Relaxed structures: InGaAsSb

The amount of Sn in InGaAsSb was varied, by putting it in place of one As atom in cells of 28 and 16 atoms. In each cell the atoms and the lattice relaxed.

Sn substituting for As in InGaAsSb (R3m), 14.3% Sn, spin-polarized, relaxed in PBE (VASP):
{"group": "R3", "cell": {"a": 11.671, "c": 21.65}, "sites": [["As", "9b", 0.0441, 0.2346, 0.5025], ["As", "9b", 0.1443, 0.7128, 0.8342], ["Ga", "3a", 0, 0, 0.713], ["Ga", "9b", 0.0483, 0.2378, 0.3874], ["Ga", "9b", 0.144, 0.7148, 0.7188], ["In", "3a", 0, 0, 0.2101], ["In", "9b", 0.05, 0.247, 0.8778], ["In", "9b", 0.1393, 0.7116, 0.2092], ["Sb", "3a", 0, 0, 0.3436], ["Sb", "9b", 0.0487, 0.241, 0.0108], ["Sb", "9b", 0.1408, 0.7147, 0.3421], ["Sn", "3a", 0, 0, 0.8346]]}

Sn substituting for As in InGaAsSb (R3m), 25% Sn, relaxed in PBE (VASP):
{"group": "R3m", "cell": {"a": 8.864, "c": 21.668}, "sites": [["As", "9b", 0.1668, 0.3337, 0.4545], ["Ga", "3a", 0, 0, 0.9998], ["Ga", "9b", 0.1669, 0.3339, 0.3385], ["In", "3a", 0, 0, 0.4958], ["In", "9b", 0.0078, 0.5039, 0.4962], ["Sb", "3a", 0, 0, 0.6296], ["Sb", "9b", 0.1668, 0.3337, 0.9623], ["Sn", "3a", 0, 0, 0.1204]]}
